Relaxed structures: Y2Sc3N5

Films of Y2Sc3N5 with (100) faces were cut to different thicknesses. Each has the bulk's composition, and bare surfaces. Indices refer to the conventional cell of the ordered crystal (C2/m). On the cubic axes of the simpler crystal in which Sc and Y aren't told apart, (100) is of the type {211}. The in-plane lattice was held at the bulk's, and all atoms relaxed.

The (100) surface of Y2Sc3N5 (C2/m), 4.8 Å film, relaxed in PBE (VASP):
10
Lattice="3.316 0 0 0 8.1313 0 0 0 16.9322" pbc="T T F"
N 1.658 0.128 6.772
Sc 1.658 3.908 7.077
Y 0 6.991 7.111
N 0 2.87 7.655
Sc 1.658 1.355 8.466
N 1.658 5.421 8.466
N 0 7.971 9.277
Y 0 3.85 9.821
Sc 1.658 6.933 9.855
N 1.658 2.582 10.16

The (100) surface of Y2Sc3N5 (C2/m), 9.5 Å film, relaxed in PBE (VASP):
20
Lattice="3.316 0 0 0 8.1313 0 0 0 21.7023" pbc="T T F"
Sc 1.658 3.616 6.743
N 1.658 8.081 6.867
Y 0 6.829 7.393
N 0 2.678 7.466
N 1.658 5.121 8.103
Sc 1.658 1.167 8.396
Y 0 4.017 9.392
N 0 8.103 9.477
N 1.658 2.6 10.456
Sc 1.658 6.858 10.506
Sc 0 1.272 11.196
N 0 5.53 11.246
N 1.658 0.027 12.226
Y 1.658 4.113 12.31
Sc 0 6.963 13.306
N 0 3.01 13.599
N 1.658 5.452 14.236
Y 1.658 1.301 14.309
N 0 0.049 14.835
Sc 0 4.514 14.959

The (100) surface of Y2Sc3N5 (C2/m), 14.3 Å film, relaxed in PBE (VASP):
30
Lattice="3.316 0 0 0 8.1313 0 0 0 26.4724" pbc="T T F"
Sc 1.658 3.642 6.751
N 1.658 8.112 6.877
Y 0 6.856 7.388
N 0 2.706 7.466
N 1.658 5.149 8.124
Sc 1.658 1.189 8.422
Y 0 4.031 9.392
N 0 8.099 9.485
N 1.658 2.604 10.411
Sc 1.658 6.877 10.474
Sc 0 1.332 11.252
N 0 5.545 11.301
N 1.658 8.069 12.248
Y 1.658 4.082 12.309
N 0 2.71 13.236
Sc 0 6.775 13.236
Y 1.658 1.337 14.164
N 1.658 5.482 14.224
Sc 0 4.087 15.221
N 0 8.006 15.171
Sc 1.658 6.674 15.998
N 1.658 2.816 16.061
N 0 5.452 16.987
Y 0 1.389 17.081
Sc 1.658 4.231 18.051
N 1.658 0.27 18.349
N 0 2.713 19.007
Y 0 6.695 19.085
N 1.658 5.439 19.596
Sc 1.658 1.777 19.721

The (100) surface of Y2Sc3N5 (C2/m), 19.1 Å film, relaxed in PBE (VASP):
40
Lattice="3.316 0 0 0 8.1313 0 0 0 31.2425" pbc="T T F"
Sc 1.658 3.632 6.745
N 1.658 8.107 6.876
Y 0 6.851 7.389
N 0 2.698 7.465
N 1.658 5.141 8.113
Sc 1.658 1.185 8.423
Y 0 4.028 9.386
N 0 8.098 9.485
N 1.658 2.602 10.413
Sc 1.658 6.875 10.482
Sc 0 1.326 11.248
N 0 5.542 11.293
N 1.658 8.075 12.246
Y 1.658 4.089 12.301
N 0 2.724 13.256
Sc 0 6.779 13.26
Y 1.658 1.339 14.16
N 1.658 5.469 14.231
N 0 8.01 15.131
Sc 0 4.111 15.191
N 1.658 2.83 16.112
Sc 1.658 6.729 16.051
N 0 5.371 17.012
Y 0 1.369 17.083
Sc 1.658 4.061 17.983
N 1.658 8.116 17.987
Y 0 6.751 18.942
N 0 2.765 18.996
N 1.658 5.298 19.949
Sc 1.658 1.383 19.994
N 0 0.107 20.83
Sc 0 3.965 20.76
N 1.658 2.742 21.758
Y 1.658 6.812 21.857
Sc 0 1.524 22.82
N 0 5.699 23.129
N 1.658 0.011 23.778
Y 1.658 3.989 23.854
N 0 2.733 24.367
Sc 0 7.208 24.498
